Hexagonal K2AgAuS2 from first principles

This crystal was built from K2AgAuTe2 (P-6m2) by replacing Te by S.

How was it computed?
Our DFT code relaxed the cell in r2SCAN, with our DFT code's soft PAW datasets, plane waves to 500 eV, Gaussian smearing of 0.1 eV. That geometry also served for MGGAC (VASP). A copy was also relaxed with PBEsol (our DFT code) and the machine-learned potential MACE-MPA-0.

Computing times, on virtual CPUs of a shared AMD EPYC server
Method | k-points | One run
r2SCAN (our DFT code) | 9×9×4 | 54 s on 1 CPU
r2SCAN (VASP) | 9×9×4 | not given
PBEsol (our DFT code) | 9×9×4 | 23 s on 1 CPU
MGGAC (VASP) | 9×9×4 | not given
r2SCAN+D3(BJ)-ATM (our DFT code) | 9×9×4 | 31 s on 1 CPU
HSE06 (our DFT code) | 9×9×4 | 58 s on 6 CPUs
MACE-MPA-0 | n/a | under 1 s on 1 CPU
One run is the wall time to compute the 6-atom cell from scratch, at fixed geometry with those k-points, plus any analysis of its bands, orbitals and charges, which differs between methods.

The formation energy's elemental references include the S8 molecule. MGGAC is a meta-GGA whose exchange comes from a model hole and depends on the kinetic energy density alone.

Where are the atoms?
The crystal is hexagonal (P-6m2). Its primitive cell in JSON:
{"lattice_angstrom": [[4.3239, 0.0, 0.0], [-2.1619, 3.7446, 0.0], [0.0, 0.0, 9.1915]], "species": ["K", "K", "Ag", "S", "S", "Au"], "fractional": [[0.0, 0.0, 0.2486], [0.0, 0.0, 0.7514], [0.3333, 0.6667, 0.0], [0.3333, 0.6667, 0.5], [0.6667, 0.3333, 0.0], [0.6667, 0.3333, 0.5]]}

What does the calculation predict?
Method | Band gap (eV) | Formation energy (eV/atom) | Volume per atom (Å³) | Highest TO phonon at Γ (cm⁻¹)
r2SCAN | 0.00 | −0.777 | 24.80 | n/a
PBEsol | 0.00 | −0.653 | 24.26 | 223
MACE-MPA-0 | n/a | −0.647 | 26.22 | 186
MGGAC | 0.12 | n/a | n/a | n/a

It has no band gap in r2SCAN.

What is known of its stability?
At 0 K, r2SCAN finds it unstable against strain, though PBEsol finds no imaginary vibration at the zone centre.